Relaxed structures: Cu2NiZnTe4

In Cu2NiZnTe4, one Cu atom in 8 was replaced by Li, Cr or Ag. All runs used one cell of 32 atoms, in which the atoms and the lattice relaxed.

Cu2NiZnTe4 (I-42m), relaxed in r2SCAN:
{"group": "I-42m", "cell": {"a": 5.87, "c": 11.73}, "sites": [["Cu", "4d", 0, 0.5, 0.25], ["Ni", "2b", 0, 0, 0.5], ["Te", "8i", 0.2363, 0.2363, 0.6258], ["Zn", "2a", 0, 0, 0]]}

Cu2NiZnTe4 (I-42m), relaxed in PBEsol:
{"group": "I-42m", "cell": {"a": 5.821, "c": 11.611}, "sites": [["Cu", "4d", 0, 0.5, 0.25], ["Ni", "2b", 0, 0, 0.5], ["Te", "8i", 0.2359, 0.2359, 0.6261], ["Zn", "2a", 0, 0, 0]]}

Li substituting for Cu in Cu2NiZnTe4 (I-42m), 1 in 8, relaxed in r2SCAN:
{"group": "I-4", "cell": {"a": 8.318, "c": 23.624}, "sites": [["Cu", "2a", 0, 0, 0], ["Cu", "2b", 0, 0, 0.5], ["Cu", "2c", 0, 0.5, 0.25], ["Cu", "4e", 0, 0, 0.2503], ["Cu", "4f", 0, 0.5, 0.5015], ["Li", "2d", 0, 0.5, 0.75], ["Ni", "8g", 0.2459, 0.2504, 0.3762], ["Te", "8g", 0.012, 0.2502, 0.3123], ["Te", "8g", 0.0127, 0.7514, 0.5623], ["Te", "8g", 0.015, 0.2389, 0.8162], ["Te", "8g", 0.0151, 0.7483, 0.0605], ["Zn", "8g", 0.2466, 0.2502, 0.1241]]}

Li substituting for Cu in Cu2NiZnTe4 (I-42m), 1 in 8, relaxed in PBEsol:
{"group": "I-4", "cell": {"a": 8.235, "c": 23.448}, "sites": [["Cu", "2a", 0, 0, 0], ["Cu", "2b", 0, 0, 0.5], ["Cu", "2c", 0, 0.5, 0.25], ["Cu", "4e", 0, 0, 0.2506], ["Cu", "4f", 0, 0.5, 0.5016], ["Li", "2d", 0, 0.5, 0.75], ["Ni", "8g", 0.246, 0.2505, 0.3762], ["Te", "8g", 0.0128, 0.2504, 0.3122], ["Te", "8g", 0.0131, 0.7516, 0.5622], ["Te", "8g", 0.0151, 0.2384, 0.816], ["Te", "8g", 0.0154, 0.7483, 0.0604], ["Zn", "8g", 0.2467, 0.2506, 0.1241]]}

Cr substituting for Cu in Cu2NiZnTe4 (I-42m), 1 in 8, spin-polarized, relaxed in r2SCAN (doubtful):
{"group": "I-4", "cell": {"a": 8.344, "c": 23.707}, "sites": [["Cr", "2d", 0, 0.5, 0.75], ["Cu", "2a", 0, 0, 0], ["Cu", "2b", 0, 0, 0.5], ["Cu", "2c", 0, 0.5, 0.25], ["Cu", "4e", 0, 0, 0.2537], ["Cu", "4f", 0, 0.5, 0.5009], ["Ni", "8g", 0.245, 0.7452, 0.624], ["Te", "8g", 0.0054, 0.2401, 0.8137], ["Te", "8g", 0.0066, 0.7514, 0.5615], ["Te", "8g", 0.0162, 0.2533, 0.3131], ["Te", "8g", 0.0169, 0.7486, 0.0607], ["Zn", "8g", 0.2421, 0.744, 0.3766]]}

Cr substituting for Cu in Cu2NiZnTe4 (I-42m), 1 in 8, spin-polarized, relaxed in PBEsol:
{"group": "I-4", "cell": {"a": 8.237, "c": 23.394}, "sites": [["Cr", "2d", 0, 0.5, 0.75], ["Cu", "2a", 0, 0, 0], ["Cu", "2b", 0, 0, 0.5], ["Cu", "2c", 0, 0.5, 0.25], ["Cu", "4e", 0, 0, 0.2521], ["Cu", "4f", 0, 0.5, 0.5007], ["Ni", "8g", 0.2485, 0.2515, 0.8751], ["Te", "8g", 0.0088, 0.2443, 0.8137], ["Te", "8g", 0.0137, 0.7508, 0.5617], ["Te", "8g", 0.0156, 0.2517, 0.3124], ["Te", "8g", 0.0175, 0.7494, 0.0609], ["Zn", "8g", 0.2427, 0.7473, 0.377]]}

Ag substituting for Cu in Cu2NiZnTe4 (I-42m), 1 in 8, relaxed in r2SCAN:
{"group": "I-4", "cell": {"a": 8.336, "c": 23.591}, "sites": [["Ag", "2d", 0, 0.5, 0.75], ["Cu", "2a", 0, 0, 0], ["Cu", "2b", 0, 0, 0.5], ["Cu", "2c", 0, 0.5, 0.25], ["Cu", "4e", 0, 0, 0.2513], ["Cu", "4f", 0, 0.5, 0.5017], ["Ni", "8g", 0.2458, 0.2507, 0.3764], ["Te", "8g", 0.0122, 0.2507, 0.3124], ["Te", "8g", 0.0125, 0.7514, 0.5622], ["Te", "8g", 0.0149, 0.7483, 0.0606], ["Te", "8g", 0.015, 0.2343, 0.8171], ["Zn", "8g", 0.2472, 0.2527, 0.1235]]}

Ag substituting for Cu in Cu2NiZnTe4 (I-42m), 1 in 8, relaxed in PBEsol:
{"group": "I-4", "cell": {"a": 8.256, "c": 23.39}, "sites": [["Ag", "2d", 0, 0.5, 0.75], ["Cu", "2a", 0, 0, 0], ["Cu", "2b", 0, 0, 0.5], ["Cu", "2c", 0, 0.5, 0.25], ["Cu", "4e", 0, 0, 0.2515], ["Cu", "4f", 0, 0.5, 0.5016], ["Ni", "8g", 0.2457, 0.2506, 0.3763], ["Te", "8g", 0.0128, 0.2509, 0.3122], ["Te", "8g", 0.0131, 0.7514, 0.5621], ["Te", "8g", 0.0152, 0.7485, 0.0605], ["Te", "8g", 0.0153, 0.2346, 0.8167], ["Zn", "8g", 0.2473, 0.7475, 0.3764]]}
